Relaxed structures: Ba2IrAgN

One point defect at a time was put into Ba2IrAgN: N vacancy; Ba vacancy; Ir vacancy. The perfect cell has 30 atoms. Its lattice was held, and the atoms relaxed.

A neutral N vacancy in Ba2IrAgN (P4/mmm), 30-atom cell, relaxed in r2SCAN:
{"group": "I4/mmm", "cell": {"a": 8.214, "c": 22.635}, "sites": [["Ag", "4d", 0, 0.5, 0.25], ["Ag", "8g", 0, 0.5, 0.0828], ["Ba", "8h", 0.2438, 0.2438, 0.5], ["Ba", "16m", 0.2487, 0.2487, 0.1656], ["Ir", "4e", 0, 0, 0.0835], ["Ir", "4e", 0, 0, 0.2506], ["Ir", "4e", 0, 0, 0.4174], ["N", "2a", 0, 0, 0], ["N", "4e", 0, 0, 0.1675], ["N", "4e", 0, 0, 0.3329]]}

A neutral N vacancy in Ba2IrAgN (P4/mmm), 30-atom cell, relaxed in PBEsol:
{"group": "I4/mmm", "cell": {"a": 8.073, "c": 22.524}, "sites": [["Ag", "4d", 0, 0.5, 0.25], ["Ag", "8g", 0, 0.5, 0.0826], ["Ba", "8h", 0.2444, 0.2444, 0.5], ["Ba", "16m", 0.2487, 0.2487, 0.1655], ["Ir", "4e", 0, 0, 0.0837], ["Ir", "4e", 0, 0, 0.2515], ["Ir", "4e", 0, 0, 0.4189], ["N", "2a", 0, 0, 0], ["N", "4e", 0, 0, 0.1681], ["N", "4e", 0, 0, 0.3342]]}

A neutral Ba vacancy in Ba2IrAgN (P4/mmm), 30-atom cell, relaxed in r2SCAN:
29
Lattice="-5.8082 5.8082 0 5.8082 5.8082 0 0 -5.8082 -11.3175" pbc="T T T"
Ir -5.701 -0.079 -11.295
Ir 0.107 0.091 -11.295
Ag -3.115 2.907 -10.859
Ba -2.717 -0.265 -9.418
N 0.148 0.075 -9.418
Ba 3.09 0.274 -9.418
Ba -0.041 2.91 -9.418
N 0.148 5.745 -9.418
Ag -3.115 2.907 -7.977
Ir 0.107 0.091 -7.541
Ir 0.107 5.729 -7.541
Ag 2.616 2.909 -7.172
Ba -0.026 -2.899 -5.994
N 0.038 0.034 -5.647
Ba -2.898 0.121 -5.643
Ba -0.218 2.91 -5.557
Ba -2.898 5.698 -5.643
N 0.038 5.785 -5.647
Ag 2.77 2.909 -4.053
Ir 0.023 0.006 -3.759
Ir 0.023 5.814 -3.76
Ag -3.038 2.909 -3.466
Ba -0.218 8.718 -1.962
N 0.038 -0.023 -1.872
Ba 2.91 5.698 -1.876
N 0.038 5.842 -1.872
Ba -2.898 5.929 -1.876
Ba -0.026 2.909 -1.525
Ag 2.616 8.717 -0.347

A neutral Ir vacancy in Ba2IrAgN (P4/mmm), 30-atom cell, relaxed in r2SCAN:
{"group": "I4/mmm", "cell": {"a": 8.214, "c": 22.635}, "sites": [["Ag", "4c", 0, 0.5, 0], ["Ag", "8g", 0, 0.5, 0.1663], ["Ba", "8f", 0.25, 0.25, 0.25], ["Ba", "16m", 0.2499, 0.2499, 0.4161], ["Ir", "2b", 0, 0, 0.5], ["Ir", "4e", 0, 0, 0.1697], ["Ir", "4e", 0, 0, 0.3346], ["N", "4e", 0, 0, 0.0896], ["N", "4e", 0, 0, 0.2524], ["N", "4e", 0, 0, 0.4175]]}

A neutral Ir vacancy in Ba2IrAgN (P4/mmm), 30-atom cell, relaxed in PBEsol:
{"group": "I4/mmm", "cell": {"a": 8.073, "c": 22.524}, "sites": [["Ag", "4c", 0, 0.5, 0], ["Ag", "8g", 0, 0.5, 0.1662], ["Ba", "8f", 0.25, 0.25, 0.25], ["Ba", "16m", 0.2497, 0.2497, 0.0838], ["Ir", "2b", 0, 0, 0.5], ["Ir", "4e", 0, 0, 0.1691], ["Ir", "4e", 0, 0, 0.3344], ["N", "4e", 0, 0, 0.0885], ["N", "4e", 0, 0, 0.252], ["N", "4e", 0, 0, 0.4174]]}
